Relaxed structures: In6GaSb7

One point defect at a time was put into In6GaSb7: Sb-on-In antisite (site 6 of 6); Ga-on-Sb antisite (site 7 of 7); O interstitial. The perfect cell has 28 atoms. Its lattice was held, and the atoms relaxed.

In6GaSb7 (P1), relaxed in r2SCAN:
28
Lattice="0 -9.193 0 10.005 2.2983 -0.0002 -4.2129 4.5965 10.4289" pbc="T T T"
Sb 8.415 -4.596 0.342
Sb 8.415 0.001 0.342
In 3.637 -6.895 1.471
In 3.637 -2.299 1.471
Sb 2.046 -4.597 1.898
Sb 2.046 0 1.898
In 7.405 -4.597 2.991
In 7.405 0 2.991
Sb 5.792 -2.298 3.31
Sb 5.792 2.298 3.31
In 1.04 -4.597 4.548
In 1.04 0 4.548
Sb -0.565 -2.298 4.974
Sb -0.565 2.298 4.974
In 4.817 -2.298 5.964
In 4.817 2.298 5.964
Sb 3.214 -4.597 6.357
Sb 3.214 0 6.357
Ga -1.573 -2.297 7.449
Ga -1.573 2.299 7.449
Sb -2.999 -4.595 7.78
Sb -2.999 0.001 7.78
In 2.045 -0.001 8.929
In 2.045 4.595 8.929
Sb 0.413 -2.299 9.238
Sb 0.413 2.298 9.238
In 5.805 -2.298 10.358
In 5.805 2.299 10.358

A neutral Sb-on-In antisite (site 6 of 6) in In6GaSb7 (P1), 28-atom cell, relaxed in r2SCAN:
28
Lattice="0 -9.193 0 10.005 2.2983 -0.0002 -4.2129 4.5965 10.4289" pbc="T T T"
Sb 8.428 -4.596 0.335
Sb 8.452 -0.002 0.347
In 3.588 -6.885 1.436
In 3.627 -2.3 1.464
Sb 2.04 -4.586 1.914
Sb 2.046 -0.005 1.896
In 7.415 -4.583 2.977
In 7.399 -0.033 2.972
Sb 5.816 2.291 3.17
Sb 5.775 -2.312 3.301
In 0.996 -4.591 4.535
In 0.998 -0.006 4.518
Sb -0.595 -2.299 4.962
Sb -0.578 2.294 4.977
In 4.838 -2.297 5.96
Sb 4.832 2.307 5.953
Sb 3.131 -4.518 6.378
Sb 3.137 -0.067 6.362
Ga -1.543 -2.324 7.449
Ga -1.542 2.319 7.464
Sb -2.994 -4.598 7.788
Sb -2.865 -0.004 7.879
In 2.033 0.004 8.962
In 2.063 4.605 8.988
Sb 0.421 -2.304 9.24
Sb 0.434 2.314 9.251
In 5.813 -2.293 10.362
In -4.188 -0.006 10.373

A neutral Sb-on-In antisite (site 6 of 6) in In6GaSb7 (P1), 28-atom cell, relaxed in PBEsol:
28
Lattice="0 -9.1473 -0.0001 9.9458 2.2868 0.0021 -4.1855 4.5737 10.3747" pbc="T T T"
Sb 8.379 -4.583 0.342
Sb 8.394 0.006 0.348
In 3.571 -6.85 1.436
In 3.608 -2.286 1.446
Sb 2.028 -4.56 1.89
Sb 2.037 -0.004 1.886
In 7.376 -4.569 2.971
In 7.377 -0.038 2.972
Sb 5.785 2.268 3.184
Sb 5.751 -2.304 3.268
In 1.008 -4.576 4.505
In 1.009 0 4.499
Sb -0.563 -2.29 4.946
Sb -0.563 2.283 4.947
In 4.825 -2.287 5.914
Sb 4.796 2.297 5.939
Sb 3.132 -0.072 6.346
Sb 3.121 -4.488 6.36
Ga -1.56 -2.314 7.403
Ga -1.55 2.315 7.411
Sb -2.977 -4.575 7.742
Sb -2.863 0.001 7.83
In 2.021 0.005 8.93
In 2.035 4.59 8.95
Sb 0.401 -2.281 9.187
Sb 0.423 2.3 9.187
In 5.785 -2.284 10.306
In 5.764 2.282 10.319

A neutral Ga-on-Sb antisite (site 7 of 7) in In6GaSb7 (P1), 28-atom cell, relaxed in r2SCAN:
28
Lattice="0 -9.193 0 10.005 2.2983 -0.0002 -4.2129 4.5965 10.4289" pbc="T T T"
Sb 8.396 -4.579 0.369
Sb 8.378 0.032 0.378
In 3.617 -2.288 1.49
In 3.773 -6.916 1.57
Sb 2.069 -4.625 1.88
Sb 2.042 0.033 1.884
In 7.338 -4.737 3.027
In 7.314 0.129 3.051
Sb 5.811 -2.299 3.298
Ga 5.74 2.338 3.293
In 1.057 -4.593 4.531
In 1.052 0.002 4.55
Sb -0.576 -2.291 4.962
Sb -0.567 2.309 4.96
In 4.908 2.256 5.829
In 4.8 -2.312 5.945
Sb 3.252 -4.646 6.334
Sb 3.236 0.012 6.359
Ga -1.563 2.297 7.443
Ga -1.57 -2.288 7.453
Sb -3.001 -4.592 7.764
Sb -3.012 0.012 7.778
In 2.039 -0.021 8.936
In 2.048 4.583 8.917
Sb 0.406 -2.317 9.244
Sb 0.415 2.289 9.246
In 5.792 -2.282 10.342
In 5.788 2.317 10.382

A neutral Ga-on-Sb antisite (site 7 of 7) in In6GaSb7 (P1), 28-atom cell, relaxed in PBEsol:
28
Lattice="0 -9.1473 -0.0001 9.9458 2.2868 0.0021 -4.1855 4.5737 10.3747" pbc="T T T"
Sb 8.349 -4.555 0.375
Sb 8.332 0.026 0.382
In 3.599 -2.278 1.49
In 3.748 -6.887 1.562
Sb 2.059 -4.605 1.872
Sb 2.027 0.031 1.875
In 7.296 -4.722 3.015
In 7.266 0.14 3.03
Sb 5.79 -2.288 3.28
Ga 5.705 2.325 3.28
In 1.054 -4.567 4.509
In 1.048 0 4.53
Sb -0.576 -2.279 4.929
Sb -0.56 2.3 4.932
In 4.879 2.253 5.789
In 4.773 -2.299 5.911
Sb 3.231 -4.62 6.31
Sb 3.219 0.02 6.333
Ga -1.563 -2.275 7.409
Ga -1.552 2.283 7.405
Sb -2.983 -4.568 7.72
Sb -2.998 0.013 7.734
In 2.032 -0.026 8.895
In 2.041 4.563 8.877
Sb 0.398 -2.306 9.203
Sb 0.414 2.277 9.205
In 5.759 -2.274 10.286
In 5.762 2.304 10.324

A neutral O interstitial in In6GaSb7 (P1), 28-atom cell, relaxed in r2SCAN:
29
Lattice="0 -9.193 0 10.005 2.2983 -0.0002 -4.2129 4.5965 10.4289" pbc="T T T"
In 0.012 -0.056 0.039
Sb 8.375 -0.033 0.339
Sb 8.458 -4.644 0.393
In 3.7 -2.45 1.43
In 3.621 -6.952 1.456
Sb 2.029 -4.664 1.925
Sb 2.149 -0.137 1.856
In 7.404 -4.68 3.013
In 7.403 -0.052 2.997
Sb 5.822 -2.373 3.297
Sb 5.774 2.233 3.298
In 1.09 -0.166 4.465
In 0.995 -4.694 4.577
Sb -0.482 2.117 4.875
Sb -0.594 -2.377 4.999
In 4.753 -2.346 5.89
In 4.788 2.257 5.942
Sb 3.199 -0.052 6.342
Sb 3.187 -4.648 6.356
Ga -1.309 2.101 7.387
Ga -1.627 -2.08 7.455
O -1.714 -5.33 7.551
Sb 6.77 -1.868 7.837
Sb -3.053 0.128 7.788
In 1.995 4.496 8.916
In 2.144 -0.194 8.956
Sb 0.373 -2.385 9.218
Sb 0.561 2.09 9.254
In 5.795 2.286 10.386

A neutral O interstitial in In6GaSb7 (P1), 28-atom cell, relaxed in PBEsol:
29
Lattice="0 -9.1473 -0.0001 9.9458 2.2868 0.0021 -4.1855 4.5737 10.3747" pbc="T T T"
In 0.016 -0.071 0.038
Sb 8.314 -0.036 0.339
Sb 8.417 -4.63 0.389
In 3.683 -2.449 1.426
In 3.593 -6.914 1.45
Sb 2.145 -0.145 1.846
Sb 2.008 -4.643 1.92
In 7.363 -4.665 2.995
In 7.358 -0.049 2.985
Sb 5.796 -2.367 3.279
Sb 5.734 2.218 3.283
In 1.09 -0.179 4.44
In 0.981 -4.673 4.558
Sb -0.475 2.093 4.844
Sb -0.594 -2.369 4.977
In 4.729 -2.345 5.861
In 4.753 2.247 5.914
Sb 3.161 -4.627 6.328
Sb 3.186 -0.059 6.311
Ga -1.301 2.108 7.346
Ga -1.621 -2.043 7.418
O -1.645 -5.254 7.502
Sb -3.045 0.15 7.749
Sb 6.733 -1.845 7.799
In 2.137 -0.204 8.913
In 1.972 4.475 8.874
Sb 0.366 -2.374 9.172
Sb 0.562 2.07 9.207
In 5.755 2.277 10.335
